Computed properties of Zr2VCN (C2)

The starting structure is that of Zr3N2 (R-3c), with 1/2 of the N replaced by C and 1/3 of the Zr replaced by V in one ordered arrangement.

How was it computed?
Structure relaxed by r2SCAN in our DFT code. Relaxed separately: the hybrid HSE06 (our DFT code) and PBEsol (our DFT code).

Computing times, on virtual CPUs of a shared AMD EPYC server
Method | k-points | One run
r2SCAN (our DFT code) | 7×7×7 | 3.1 min on 1 CPU
PBEsol (our DFT code) | 7×7×7 | 2.3 min on 1 CPU
r2SCAN-L (VASP) | 7×7×7 | not given
r2SCAN+SOC (our DFT code) | 7×7×7 | 3.5 min on 2 CPUs
HSE06 (our DFT code) | 7×7×7 | 2.3 min on 6 CPUs
HSE12s (our DFT code) | 7×7×7 | 3.5 min on 6 CPUs
PBEsol+DMFT (w2dynamics) | 8×8×8 | not given
One run is the wall time to compute the 10-atom cell from scratch, at fixed geometry with those k-points, plus any analysis of its bands, orbitals and charges, which differs between methods. DMFT's k-points and times are for primitive cells, which can have fewer atoms, and one run covers its bands and all the iterations of its loop.

The formation energy's elemental references include diamond-cubic C. The resistivity is only the part that phonons cause in a perfect, ordered crystal, by the Boltzmann equation with harmonic phonons and no thermal expansion. In tests, half of 74 compounds measured 1.1 to 2 times r2SCAN's value, or 1.2 to 2.1 times PBEsol's, in part from their defects. A quarter measured more, carbides often several times as much, and a few about a third less than was computed. The mean over directions is the inverse of the mean conductivity, and is near a polycrystal's value. HSE06 tends to make a metal's bands too wide and its moments too large, so a GGA is often nearer to measurement.

Where are the atoms?
The crystal is monoclinic, C2 (No. 5), with a = 9.479 Å, b = 5.527 Å, c = 6.084 Å, β = 123.9°. Its sites are C 4c (0.112, 0.241, 0.797); N 4c (0.081, 0.758, 0.252); V 4c (0.156, 0.907, 0.001); Zr 4c (0.162, 0.091, 0.492), 2b (0, 0.581, 1/2), 2a (0, 0.424, 0).

What does the calculation predict?
Property | Method and value
Formation energy (eV/atom) | r2SCAN gives −1.008, HSE06 gives −0.975, PBEsol gives −0.982
Volume per atom (Å³) | r2SCAN gives 13.22, HSE06 gives 13.01, PBEsol gives 12.91
Resistivity from phonons at 300 K (mean over directions), in μΩ cm | r2SCAN gives 82.6, PBEsol gives 64.0
Bulk modulus (GPa) | PBEsol gives 220

It has no band gap in r2SCAN, and the states at the Fermi level are mainly V d and Zr d. It has none in HSE06 or HSE12s either. Dynamical mean-field theory (PBEsol+DMFT in w2dynamics; U = 5.8 eV and J = 0.64 eV on V d; a static U of 6 eV on N p) describes the paramagnet at 600 K. Such results depend on U and J, and some true Mott insulators stay metals. The paramagnet is a Fermi liquid. It has a mass enhancement of 1.2 and no large unscreened d moment.

What is known of its stability?
At 0 K, r2SCAN finds no imaginary vibration in a supercell of 80 atoms.